Crystal record: MgCuAs (I41md)

This crystal was derived from CaCuAs (I41md) by replacing Ca by Mg.

How was it computed?
Structure relaxed by r2SCAN in the program VASP. Relaxed separately: PBEsol (VASP) and the machine-learned potential MACE-MPA-0.

Computing times, on virtual CPUs of a shared AMD EPYC server
Method | k-points | One run
r2SCAN (VASP) | 9×9×9 | 5.9 min on 2 CPUs
PBEsol (VASP) | 9×9×9 | 2 min on 1 CPU
r2SCAN-L (VASP) | 9×9×9 | 33 min on 2 CPUs
HSE06 (VASP) | 5×5×5 | 9.3 min on 16 CPUs
MACE-MPA-0 | n/a | under 1 s on 1 CPU
One run is the wall time to compute the 6-atom cell from scratch, at fixed geometry with those k-points, plus any analysis of its bands, orbitals and charges, which differs between methods.

A machine-learned potential finds that this structure, once disturbed, distorts and gains at least 48 meV per atom. The density of states is a broadened average over interpolated bands, and can be 20% or more from the value at the Fermi level itself.

Where are the atoms?
The crystal is tetragonal (I41md). Its primitive cell in fractional coordinates:
a, b, c = 3.867, 3.867, 7.617 Å; α, β, γ = 104.71°, 104.71°, 90°
Mg 0.9977 0.9977 0.9954
Mg 0.7477 0.2477 0.4954
Cu 0.5814 0.5814 0.1628
Cu 0.3314 0.8314 0.6628
As 0.4201 0.4201 0.8402
As 0.1701 0.6701 0.3402

What does the calculation predict?
Property | Method and value
Formation energy (eV/atom) | r2SCAN gives −0.269, PBEsol gives −0.223, MACE-MPA-0 gives −0.217
Volume per atom (Å³) | r2SCAN gives 17.72, PBEsol gives 17.57, MACE-MPA-0 gives 18.34
Density of states at E_F (states/eV per atom) | r2SCAN gives 0.26, PBEsol gives 0.30

It has no band gap in r2SCAN, and the states at the Fermi level are mainly As p and Cu d.

What is known of its stability?
At 0 K, MACE-MPA-0 finds almost no stiffness against one strain.